W5Ag3 (Immm)

The starting structure is that of W (Im-3m), with 3/8 of the W replaced by Ag in one ordered arrangement.

Method
r2SCAN: meta-GGA DFT (our DFT code), gave the structure
HSE06: hybrid DFT (our DFT code), at the r2SCAN geometry
PBEsol: plane-wave DFT (our DFT code), relaxed for itself
PET-OMat-S: machine-learned potential, relaxed for itself

Computing times, on virtual CPUs of a shared AMD EPYC server
Method | k-points | One run
r2SCAN (our DFT code) | 11×11×11 | 90 s on 2 CPUs
r2SCAN (VASP) | 11×11×11 | not given
PBEsol (our DFT code) | 11×11×11 | 1.7 min on 1 CPU
TM (VASP) | 11×11×11 | not given
HSE06 (our DFT code) | 10×10×10 | 56 s on 16 CPUs
PET-OMat-S | n/a | under 1 s on 1 CPU
One run is the wall time to compute the 8-atom cell from scratch, at fixed geometry with those k-points, plus any analysis of its bands, orbitals and charges, which differs between methods.

HSE06 tends to make a metal's bands too wide and its moments too large, so a GGA is often nearer to measurement. The density of states is a broadened average over interpolated bands, and can be 20% or more from the value at the Fermi level itself.

Structure
The crystal is orthorhombic (Immm). Its primitive cell in POSCAR format:
W5Ag3
1.0
-3.3083 0 0
0 4.573 0
1.6541 -2.2865 -8.5728
Ag W
3 5
Direct
0.5 0.5 0
0.1258 0.6258 0.2516
0.8742 0.3742 0.7484
0 0 0
0.7585 0.7585 0.5171
0.3773 0.8773 0.7545
0.6227 0.1227 0.2455
0.2415 0.2415 0.4829

Properties
Property | r2SCAN | HSE06 | PBEsol | PET-OMat-S
Formation energy (eV/atom) | 0.689 | n/a | 0.602 | 0.623
Volume per atom (Å³) | 16.21 | n/a | 15.93 | 16.54
Bulk modulus (GPa) | n/a | n/a | 238 | 203
Density of states at E_F (states/eV per atom) | 0.64 | 0.55 | 0.65 | n/a
Shear modulus (GPa) | n/a | n/a | 71 | 59
Debye temperature from elasticity (K) | n/a | n/a | 278 | 255
Highest phonon at Γ (cm⁻¹) | n/a | n/a | 215 | 203

It has no band gap in r2SCAN, and the states at the Fermi level are mainly W d. It has none in HSE06 either.

Stability
At 0 K, PBEsol finds no imaginary vibration at the zone centre. In r2SCAN it is unstable against its elements.